Relaxed structures: CaMgGe

A uniaxial stress strained CaMgGe along [0001]. Positive strain is tensile. Indices refer to the conventional cell of the ordered crystal (P-62m). The atoms and the rest of the lattice relaxed, so that the only stress is the imposed one.

CaMgGe (P-62m), relaxed in PBEsol (VASP):
{"group": "P-62m", "cell": {"a": 7.264, "c": 4.447}, "sites": [["Ca", "3f", 0, 0.423, 0], ["Ge", "1a", 0, 0, 0], ["Ge", "2d", "1/3", "2/3", 0.5], ["Mg", "3g", 0, 0.7491, 0.5]]}

CaMgGe (P-62m), relaxed in LDA (GPAW):
{"group": "P-62m", "cell": {"a": 7.177, "c": 4.393}, "sites": [["Ca", "3f", 0, 0.4233, 0], ["Ge", "1a", 0, 0, 0], ["Ge", "2d", "1/3", "2/3", 0.5], ["Mg", "3g", 0, 0.749, 0.5]]}

CaMgGe (P-62m), relaxed in SOGGA11 (VASP):
{"group": "P-62m", "cell": {"a": 7.503, "c": 4.59}, "sites": [["Ca", "3f", 0, 0.4185, 0], ["Ge", "1a", 0, 0, 0], ["Ge", "2d", "1/3", "2/3", 0.5], ["Mg", "3g", 0, 0.7447, 0.5]]}

CaMgGe (P-62m), relaxed in r2SCAN+D3(BJ) (GPAW):
{"group": "P-62m", "cell": {"a": 7.269, "c": 4.453}, "sites": [["Ca", "3f", 0, 0.4231, 0], ["Ge", "1a", 0, 0, 0], ["Ge", "2d", "1/3", "2/3", 0.5], ["Mg", "3g", 0, 0.7486, 0.5]]}

CaMgGe (P-62m), +0.8% uniaxial strain along [0001], relaxed in r2SCAN (VASP):
{"group": "P-62m", "cell": {"a": 7.296, "c": 4.512}, "sites": [["Ca", "3f", 0, 0.423, 0], ["Ge", "1a", 0, 0, 0], ["Ge", "2d", "1/3", "2/3", 0.5], ["Mg", "3g", 0, 0.7479, 0.5]]}

CaMgGe (P-62m), +0.8% uniaxial strain along [0001], relaxed in PBEsol (VASP):
{"group": "P-62m", "cell": {"a": 7.253, "c": 4.482}, "sites": [["Ca", "3f", 0, 0.4234, 0], ["Ge", "1a", 0, 0, 0], ["Ge", "2d", "1/3", "2/3", 0.5], ["Mg", "3g", 0, 0.7489, 0.5]]}

CaMgGe (P-62m), +0.8% uniaxial strain along [0001], relaxed in SOGGA11 (VASP):
{"group": "P-62m", "cell": {"a": 7.494, "c": 4.627}, "sites": [["Ca", "3f", 0, 0.4185, 0], ["Ge", "1a", 0, 0, 0], ["Ge", "2d", "1/3", "2/3", 0.5], ["Mg", "3g", 0, 0.7442, 0.5]]}

CaMgGe (P-62m), +0.8% uniaxial strain along [0001], relaxed in r2SCAN+D3(BJ) (GPAW):
{"group": "P-62m", "cell": {"a": 7.258, "c": 4.488}, "sites": [["Ca", "3f", 0, 0.4235, 0], ["Ge", "1a", 0, 0, 0], ["Ge", "2d", "1/3", "2/3", 0.5], ["Mg", "3g", 0, 0.7484, 0.5]]}

CaMgGe (P-62m), +1.6% uniaxial strain along [0001], relaxed in r2SCAN (VASP):
{"group": "P-62m", "cell": {"a": 7.285, "c": 4.548}, "sites": [["Ca", "3f", 0, 0.4233, 0], ["Ge", "1a", 0, 0, 0], ["Ge", "2d", "1/3", "2/3", 0.5], ["Mg", "3g", 0, 0.7476, 0.5]]}

CaMgGe (P-62m), +1.6% uniaxial strain along [0001], relaxed in PBEsol (VASP):
{"group": "P-62m", "cell": {"a": 7.242, "c": 4.518}, "sites": [["Ca", "3f", 0, 0.4238, 0], ["Ge", "1a", 0, 0, 0], ["Ge", "2d", "1/3", "2/3", 0.5], ["Mg", "3g", 0, 0.7487, 0.5]]}

CaMgGe (P-62m), +1.6% uniaxial strain along [0001], relaxed in SOGGA11 (VASP):
{"group": "P-62m", "cell": {"a": 7.486, "c": 4.663}, "sites": [["Ca", "3f", 0, 0.4185, 0], ["Ge", "1a", 0, 0, 0], ["Ge", "2d", "1/3", "2/3", 0.5], ["Mg", "3g", 0, 0.7437, 0.5]]}

CaMgGe (P-62m), +2.4% uniaxial strain along [0001], relaxed in r2SCAN (VASP):
{"group": "P-62m", "cell": {"a": 7.273, "c": 4.584}, "sites": [["Ca", "3f", 0, 0.4238, 0], ["Ge", "1a", 0, 0, 0], ["Ge", "2d", "1/3", "2/3", 0.5], ["Mg", "3g", 0, 0.7477, 0.5]]}

CaMgGe (P-62m), +2.4% uniaxial strain along [0001], relaxed in PBEsol (VASP):
{"group": "P-62m", "cell": {"a": 7.229, "c": 4.553}, "sites": [["Ca", "3f", 0, 0.4245, 0], ["Ge", "1a", 0, 0, 0], ["Ge", "2d", "1/3", "2/3", 0.5], ["Mg", "3g", 0, 0.7486, 0.5]]}

CaMgGe (P-62m), +2.4% uniaxial strain along [0001], relaxed in LDA (GPAW):
{"group": "P-62m", "cell": {"a": 7.141, "c": 4.498}, "sites": [["Ca", "3f", 0, 0.4249, 0], ["Ge", "1a", 0, 0, 0], ["Ge", "2d", "1/3", "2/3", 0.5], ["Mg", "3g", 0, 0.7487, 0.5]]}

CaMgGe (P-62m), +2.4% uniaxial strain along [0001], relaxed in SOGGA11 (VASP):
{"group": "P-62m", "cell": {"a": 7.478, "c": 4.7}, "sites": [["Ca", "3f", 0, 0.4184, 0], ["Ge", "1a", 0, 0, 0], ["Ge", "2d", "1/3", "2/3", 0.5], ["Mg", "3g", 0, 0.7431, 0.5]]}

CaMgGe (P-62m), +2.4% uniaxial strain along [0001], other dimensions held, relaxed in r2SCAN (VASP):
{"group": "P-62m", "cell": {"a": 7.306, "c": 4.584}, "sites": [["Ca", "3f", 0, 0.4231, 0], ["Ge", "1a", 0, 0, 0], ["Ge", "2d", "1/3", "2/3", 0.5], ["Mg", "3g", 0, 0.7472, 0.5]]}

CaMgGe (P-62m), +2.4% uniaxial strain along [0001], other dimensions held, relaxed in PBEsol (VASP):
{"group": "P-62m", "cell": {"a": 7.264, "c": 4.553}, "sites": [["Ca", "3f", 0, 0.4237, 0], ["Ge", "1a", 0, 0, 0], ["Ge", "2d", "1/3", "2/3", 0.5], ["Mg", "3g", 0, 0.7484, 0.5]]}

CaMgGe (P-62m), +2.4% uniaxial strain along [0001], other dimensions held, relaxed in SOGGA11 (VASP):
{"group": "P-62m", "cell": {"a": 7.503, "c": 4.7}, "sites": [["Ca", "3f", 0, 0.418, 0], ["Ge", "1a", 0, 0, 0], ["Ge", "2d", "1/3", "2/3", 0.5], ["Mg", "3g", 0, 0.743, 0.5]]}
